Relaxed structures: Ge4STe3

One point defect at a time was put into Ge4STe3: S vacancy; Te-on-Ge antisite (site 2 of 3); Ge interstitial. The perfect cell has 32 atoms. Its lattice was held, and the atoms relaxed.

Ge4STe3 (Cm), relaxed in PBE:
{"group": "Cm", "cell": {"a": 11.997, "b": 8.222, "c": 4.36, "beta": 93.69}, "sites": [["Ge", "2a", 0.0039, 0.5, 0.498], ["Ge", "2a", 0.018, 0, 0.5111], ["Ge", "4b", 0.2469, 0.2342, 0.9643], ["S", "2a", 0.2275, 0, 0.5877], ["Te", "2a", 0.2379, 0.5, 0.5466], ["Te", "4b", 0.4884, 0.2504, 0.048]]}

A neutral S vacancy in Ge4STe3 (Cm), 32-atom cell, relaxed in r2SCAN:
31
Lattice="0.6966 0 -8.7958 0.3483 -8.1132 -4.3979 -11.9745 0 0.1395" pbc="T T T"
Ge -1.726 -7.952 -11.438
Te -7.792 -7.974 -11.232
Ge -5.053 -8.031 -11.021
Te -5.069 -5.997 -9.087
Ge -2.322 -6.165 -9.04
Te -5.124 -1.951 -9.009
Ge -2.382 -1.934 -8.753
Te -11.02 -6.138 -8.637
Ge -8.225 -5.94 -8.573
Te -11.045 -2.081 -8.471
Ge -8.25 -2.077 -8.539
S -2.166 -7.935 -7.384
Te -2.179 -4.075 -7.091
S -8.008 -3.977 -6.98
Ge 0.232 -8.099 -6.943
Te -8.157 -8.091 -6.799
Ge -11.401 -4.089 -6.667
Ge -5.62 -3.982 -6.605
Ge 0.417 -0.102 -6.639
Ge -5.454 -8.011 -6.504
Te -5.49 -1.902 -4.652
Te -5.571 -5.94 -4.575
Ge -2.705 -1.75 -4.417
Ge -8.358 -5.838 -4.267
Ge -8.627 -2.143 -4.165
Te -11.472 -2.149 -4.136
Te -0.782 -6.251 -4.043
S -8.359 -4 -2.586
Ge -0.058 -4.08 -2.287
Te -2.726 -3.481 -2.26
Ge -5.957 -3.951 -2.238

A neutral S vacancy in Ge4STe3 (Cm), 32-atom cell, relaxed in PBE:
31
Lattice="0.579 0 -8.701 0.2895 -8.2222 -4.3505 -11.9975 0 -0.0239" pbc="T T T"
Ge -1.928 -8.018 -11.329
Te -7.985 -8.1 -11.171
Ge -5.187 -8.14 -11.016
Te -5.221 -6.082 -9.018
Te -5.256 -1.97 -8.974
Ge -2.436 -6.243 -8.924
Te -11.185 -6.225 -8.756
Ge -2.473 -1.955 -8.676
Ge -8.352 -6.051 -8.6
Te -11.187 -2.11 -8.65
Ge -8.345 -2.115 -8.552
S -2.309 -8.065 -7.269
S -8.17 -4.053 -6.967
Te -2.325 -4.102 -6.973
Te -8.314 -8.212 -6.796
Ge 0.103 -8.179 -6.829
Ge -11.537 -4.085 -6.757
Ge -5.737 -4.047 -6.664
Ge -5.562 -8.137 -6.598
Ge 0.337 -0.051 -6.614
Te -5.595 -6.038 -4.596
Te -5.538 -1.947 -4.65
Ge -2.707 -1.776 -4.417
Ge -8.392 -5.932 -4.339
Te -11.535 -2.156 -4.323
Ge -8.642 -2.164 -4.259
Te -0.872 -6.346 -4.113
S -8.438 -4.051 -2.648
Ge -0.042 -4.12 -2.283
Ge -6 -4.011 -2.333
Te -2.752 -3.568 -2.257

A neutral Te-on-Ge antisite (site 2 of 3) in Ge4STe3 (Cm), 32-atom cell, relaxed in r2SCAN:
32
Lattice="0.6966 0 -8.7958 0.3483 -8.1132 -4.3979 -11.9745 0 0.1395" pbc="T T T"
Ge 0.837 -4.074 -10.975
Te -11.127 -6.099 -8.915
Te -5.141 -2.075 -8.917
Te -11.135 -2.04 -8.94
Te -5.174 -6.005 -8.658
Ge -2.357 -6.218 -8.578
Ge -2.245 -1.884 -8.637
Ge -8.333 -5.971 -8.538
Ge -8.323 -2.13 -8.512
S -1.987 0 -7.052
S -8.184 -4.058 -6.932
Te -2.247 -4.033 -6.824
Te -8.453 0 -6.689
Ge -5.744 -4.043 -6.614
Ge 0.489 -4.04 -6.577
Ge -11.43 0 -6.485
Te -5.192 0 -6.515
Te -11.483 -6.073 -4.542
Te -5.489 -6.038 -4.519
Te -11.475 -2.014 -4.517
Te -5.522 -2.108 -4.26
Ge -2.594 -6.229 -4.24
Ge -2.705 -1.895 -4.18
Ge -8.671 -5.983 -4.114
Ge -8.681 -2.143 -4.14
S -2.494 0 -2.559
S -8.532 -4.055 -2.534
Te -2.595 -4.081 -2.426
Te -8.663 0 -2.329
Ge -6.093 -4.07 -2.216
Ge -0.047 0 -2.249
Ge -5.9 0 -2.134

A neutral Te-on-Ge antisite (site 2 of 3) in Ge4STe3 (Cm), 32-atom cell, relaxed in PBE:
32
Lattice="0.579 0 -8.701 0.2895 -8.2222 -4.3505 -11.9975 0 -0.0239" pbc="T T T"
Te -11.278 -6.175 -8.956
Te -11.285 -2.067 -8.988
Te -5.28 -2.114 -8.911
Te -5.298 -6.087 -8.671
Ge -8.449 -6.043 -8.564
Ge -8.43 -2.17 -8.56
Ge -2.338 -1.91 -8.562
Ge -2.429 -6.294 -8.527
S -8.337 -4.106 -6.938
S -2.104 0 -6.942
Te -2.379 -4.093 -6.743
Te -8.543 0 -6.729
Ge -5.847 -4.083 -6.648
Ge 0.407 -4.093 -6.558
Ge -11.544 0 -6.615
Te -5.3 0 -6.577
Te -11.575 -6.155 -4.638
Te -5.57 -6.108 -4.56
Te -11.568 -2.047 -4.606
Te -5.588 -2.135 -4.32
Ge -2.628 -6.312 -4.212
Ge -8.72 -6.052 -4.209
Ge -8.738 -2.179 -4.213
Ge -2.719 -1.928 -4.177
S -8.626 -4.116 -2.587
S -2.561 0 -2.54
Te -2.668 -4.129 -2.393
Te -8.74 0 -2.393
Ge -6.136 -4.14 -2.298
Ge -0.075 0 -2.266
Ge 0.117 -4.129 -2.207
Ge -5.936 0 -2.239

A neutral Ge interstitial in Ge4STe3 (Cm), 32-atom cell, relaxed in r2SCAN:
33
Lattice="0.6966 0 -8.7958 0.3483 -8.1132 -4.3979 -11.9745 0 0.1395" pbc="T T T"
Ge 0.812 -4.163 -10.96
Te -5.125 -6.233 -9.118
Te -5.125 -2.092 -9.118
Ge -8.337 -6.367 -8.856
Te -11.131 -6.178 -8.891
Te -11.131 -2.147 -8.89
Ge -8.337 -1.957 -8.857
Ge -2.339 -6.334 -8.652
Ge -2.339 -1.991 -8.652
Ge -7.705 -4.161 -7.761
S -2.175 -0.092 -7.006
Te -2.494 -4.163 -6.847
Te -8.328 -8.085 -6.723
Te -8.328 -0.24 -6.722
Ge -5.575 -0.182 -6.57
Ge 0.275 -0.118 -6.594
Ge -5.407 -4.163 -6.506
Ge 0.419 -4.163 -6.479
S -9.032 -4.164 -5.954
Te -5.516 -6.166 -4.611
Te -5.516 -2.16 -4.611
Te -11.566 -6.222 -4.451
Te -11.566 -2.104 -4.451
Ge -2.632 -6.321 -4.219
Ge -8.658 -6.036 -4.249
Ge -8.658 -2.292 -4.249
Ge -2.633 -2.005 -4.219
S -8.466 -4.163 -2.564
S -2.523 -0.12 -2.608
Te -2.636 -4.163 -2.418
Ge -6.055 -4.163 -2.272
Ge -0.074 -0.095 -2.196
Ge -5.923 -0.03 -2.173

A neutral Ge interstitial in Ge4STe3 (Cm), 32-atom cell, relaxed in PBE:
33
Lattice="0.579 0 -8.701 0.2895 -8.2222 -4.3505 -11.9975 0 -0.0239" pbc="T T T"
Ge 0.663 -4.219 -10.894
Te -5.245 -6.32 -9.063
Te -5.246 -2.117 -9.063
Ge -8.485 -6.469 -8.921
Te -11.29 -6.253 -8.917
Te -11.291 -2.184 -8.916
Ge -8.485 -1.964 -8.921
Ge -2.439 -6.432 -8.608
Ge -2.439 -2.005 -8.609
Ge -7.794 -4.216 -7.876
S -2.311 -0.089 -6.919
Te -8.446 -8.197 -6.751
Te -2.579 -4.218 -6.786
Te -8.445 -0.241 -6.748
Ge -5.482 -4.219 -6.577
Ge -5.645 -0.183 -6.624
Ge 0.171 -0.112 -6.563
Ge 0.356 -4.219 -6.46
S -9.119 -4.221 -6.021
Te -5.599 -6.248 -4.631
Te -5.597 -2.19 -4.631
Te -11.656 -6.308 -4.535
Te -11.655 -2.13 -4.535
Ge -8.716 -6.112 -4.318
Ge -8.718 -2.327 -4.321
Ge -2.686 -6.398 -4.209
Ge -2.687 -2.04 -4.209
S -8.554 -4.22 -2.602
S -2.601 -0.126 -2.568
Te -2.708 -4.219 -2.382
Ge -6.107 -4.219 -2.341
Ge -5.935 -0.032 -2.274
Ge -0.119 -0.103 -2.213
